Relaxed structures: TaW3Ag

Hydrostatic pressure was applied to TaW3Ag. The atoms and the lattice relaxed at each pressure.

TaW3Ag (Cm), at 2.5 GPa, relaxed in r2SCAN (VASP):
{"group": "Cm", "cell": {"a": 13.315, "b": 4.569, "c": 2.709, "beta": 97.31}, "sites": [["Ag", "2a", 0.2006, 0, 0.8015], ["Ta", "2a", 0.4991, 0.5, 0.0026], ["W", "2a", 0.0965, 0.5, 0.3925], ["W", "2a", 0.3032, 0.5, 0.217], ["W", "2a", 0.4006, 0, 0.5865]]}

TaW3Ag (Cm), at 2.5 GPa, relaxed in PBEsol (VASP):
{"group": "Cm", "cell": {"a": 13.232, "b": 4.539, "c": 2.693, "beta": 97.38}, "sites": [["Ag", "2a", 0.2005, 0, 0.8004], ["Ta", "2a", 0.4991, 0.5, 0.0023], ["W", "2a", 0.0969, 0.5, 0.3922], ["W", "2a", 0.3029, 0.5, 0.2161], ["W", "2a", 0.4005, 0, 0.589]]}

TaW3Ag (Cm), at 5 GPa, relaxed in r2SCAN (VASP):
{"group": "Cm", "cell": {"a": 13.271, "b": 4.554, "c": 2.7, "beta": 97.35}, "sites": [["Ag", "2a", 0.2005, 0, 0.8015], ["Ta", "2a", 0.4992, 0.5, 0.0026], ["W", "2a", 0.0968, 0.5, 0.3923], ["W", "2a", 0.303, 0.5, 0.2166], ["W", "2a", 0.4005, 0, 0.5869]]}

TaW3Ag (Cm), at 5 GPa, relaxed in PBEsol (VASP):
{"group": "Cm", "cell": {"a": 13.19, "b": 4.525, "c": 2.685, "beta": 97.41}, "sites": [["Ag", "2a", 0.2005, 0, 0.8005], ["Ta", "2a", 0.4992, 0.5, 0.0024], ["W", "2a", 0.0971, 0.5, 0.392], ["W", "2a", 0.3027, 0.5, 0.2157], ["W", "2a", 0.4005, 0, 0.5894]]}

TaW3Ag (Cm), at 7.5 GPa, relaxed in r2SCAN (VASP):
{"group": "Cm", "cell": {"a": 13.23, "b": 4.54, "c": 2.693, "beta": 97.38}, "sites": [["Ag", "2a", 0.2005, 0, 0.8015], ["Ta", "2a", 0.4992, 0.5, 0.0026], ["W", "2a", 0.097, 0.5, 0.3921], ["W", "2a", 0.3029, 0.5, 0.2163], ["W", "2a", 0.4004, 0, 0.5874]]}

TaW3Ag (Cm), at 7.5 GPa, relaxed in PBEsol (VASP):
{"group": "Cm", "cell": {"a": 13.149, "b": 4.511, "c": 2.678, "beta": 97.44}, "sites": [["Ag", "2a", 0.2004, 0, 0.8006], ["Ta", "2a", 0.4993, 0.5, 0.0024], ["W", "2a", 0.0973, 0.5, 0.3918], ["W", "2a", 0.3026, 0.5, 0.2154], ["W", "2a", 0.4004, 0, 0.5898]]}
